Relaxed structures: ZrTiO4

The amount of V in ZrTiO4 was varied, by putting it in place of one Ti atom (4-fold site) in cells of 36 and 24 atoms. In each cell the atoms and the lattice relaxed.

V substituting for Ti (4-fold site) in ZrTiO4 (Cm), 16.7% V, spin-polarized, relaxed in PBEsol (VASP):
36
Lattice="-4.3077 -7.4508 -0.0175 -7.7506 3.7415 -0.0175 1.7073 -5.6005 -6.5133" pbc="T T T"
O -5.666 -9.91 -6.519
O -8.496 -8.738 -6.484
O -6.749 -6.192 -6.522
O -0.165 -6.144 -6.505
O -3.04 -5.02 -6.467
Ti -1.929 -8.761 -4.935
Zr -5.466 -9.849 -4.608
Ti -8.597 -8.719 -4.626
Zr -6.669 -6.143 -4.615
Zr -0.07 -6.14 -4.598
Ti -3.112 -5.092 -4.608
O -3.587 -9.271 -4.533
O -8.8 -6.782 -4.443
O -2.192 -6.809 -4.426
O -4.786 -5.561 -4.32
O -5.937 -1.821 -4.32
O -6.482 -8.127 -4.215
O -7.682 -4.405 -4.231
O -1.031 -4.393 -4.197
O -3.379 -3.081 -4.167
O -7.096 -6.263 -2.337
O -2.79 -4.966 -2.258
O -8.242 -2.538 -2.337
O -1.59 -2.531 -2.336
O -3.951 -1.191 -2.258
O -5.328 -3.681 -2.151
O -4.213 -7.45 -2.135
O -9.368 -4.923 -2.056
V -3.729 -3.189 -2.088
O -6.524 0.064 -2.135
Zr -7.317 -4.293 -1.905
Zr -1.811 -0.562 -1.896
Zr -8.416 -0.542 -1.913
Ti -10.318 -3.188 -1.785
Ti -4.87 0.558 -1.768
O -3.508 -3.121 -0.197

V substituting for Ti (4-fold site) in ZrTiO4 (Cm), 25% V, spin-polarized, relaxed in PBEsol (VASP):
24
Lattice="-6.6088 0.0047 -0.0362 0.6053 -1.8553 6.3948 -2.2904 7.4588 -0.0007" pbc="T T T"
O -3.093 3.176 0.193
O -4.253 6.809 0.196
Ti -4.65 0.622 1.556
Ti -5.809 4.328 1.625
O -6.312 0.095 1.915
O -7.469 3.824 1.986
Zr -1.556 -0.479 2.074
Zr -2.72 3.241 2.078
O -5.028 2.54 2.188
O -2.726 1.196 2.267
O -3.841 4.943 2.321
O -6.19 6.252 2.263
O -2.099 -0.651 4.166
O -4.564 0.639 4.188
O -0.632 1.831 4.244
O -3.277 3.074 4.169
O -5.714 4.361 4.185
Ti -5.568 2.339 4.325
O -1.715 5.605 4.301
V -6.733 6.104 4.271
Zr -2.557 1.247 4.708
Zr -3.772 4.964 4.708
O -4.019 -1.236 6.159
O -5.23 2.475 6.213
